Computed properties of NiSbO4 (I41md)

NiSbO4 was modelled from NiAsO4 (I41md) by replacing As by P, then replacing P by Sb.

Method
r2SCAN: meta-GGA DFT (VASP), gave the structure
PBEsol: plane-wave DFT (VASP), relaxed for itself
MACE-MPA-0: machine-learned potential, relaxed for itself

Computing times, on virtual CPUs of a shared Intel Xeon server
Method | k-points | One run
r2SCAN (VASP) | 8×8×8 | not given
PBEsol (VASP) | 8×8×8 | not given
HSE06 (VASP) | 5×5×5 | not given
MACE-MPA-0 | n/a | under 1 s on 1 CPU
PBEsol+DMFT (w2dynamics) | 8×8×8 | 6.8 min on 8 CPUs
One run is the wall time to compute the 12-atom cell from scratch, at fixed geometry with those k-points, plus any analysis of its bands, orbitals and charges, which differs between methods. DMFT's k-points and times are for primitive cells, which can have fewer atoms, and one run covers its bands and all the iterations of its loop.

r2SCAN tends to overstate a metal's moments. r2SCAN often misses the gap of magnetic compounds like this one. The density of states is a broadened average over interpolated bands, and can be 20% or more from the value at the Fermi level itself. Bulk NiSbO4 was computed with parallel spins. At its relaxed geometry under PBEsol, the lower of two antiparallel starts ends about 15 meV per magnetic atom higher, and no other order was tried. That test may not hold for r2SCAN, which finds much larger moments.

Properties
Property | r2SCAN | PBEsol | MACE-MPA-0
Formation energy (eV/atom) | −1.388 | −1.203 | n/a
Spin moment per atom (μB) | 0.17 | 0.16 | n/a
Volume per atom (Å³) | 10.50 | 10.49 | 11.07
Bulk modulus (GPa) | n/a | n/a | 148
Density of states within 0.4 eV of E_F (states/eV per atom) | 0.12 | 0.28 | n/a

It has no band gap in r2SCAN, and the states at the Fermi level are mainly Ni d and O p. Dynamical mean-field theory (PBEsol+DMFT in w2dynamics; U = 8.9 eV and J = 0.93 eV on Ni d; a static U of 8 eV on O p and 2 eV on Sb p) describes the paramagnet at 600 K. Such results depend on U and J, and some true Mott insulators stay metals. The paramagnet is a metal whose quasiparticles are damped, so its mass enhancement is rough. It has a mass enhancement of 3.2 and unscreened d moments of up to 0.8 μB.

Stability
At 0 K, MACE-MPA-0 finds no imaginary vibration at the zone centre.

Structure
data_NiSbO4
_symmetry_space_group_name_H-M 'I41md'
_symmetry_Int_Tables_number 109
_cell_length_a 6.474
_cell_length_b 6.474
_cell_length_c 6.01
_cell_angle_alpha 90
_cell_angle_beta 90
_cell_angle_gamma 90
loop_
_atom_site_label
_atom_site_fract_x
_atom_site_fract_y
_atom_site_fract_z
O1 0.3062 0 0.7387
O2 0.3083 0 0.2478
Ni1 0 0 0.7493
Sb1 0 0 0.2413